Relaxed structures: CuCl

The crystal structure of CuCl was changed from wurtzite to rocksalt, zinc blende or R3m. The composition was held, and the atoms and the lattice relaxed within each structure's symmetry.

CuCl (Fm-3m), unstable to distortion according to a learned potential, relaxed in PBEsol (VASP):
{"group": "Fm-3m", "cell": {"a": 5.005}, "sites": [["Cl", "4b", 0, 0, 0.5], ["Cu", "4a", 0, 0, 0]]}
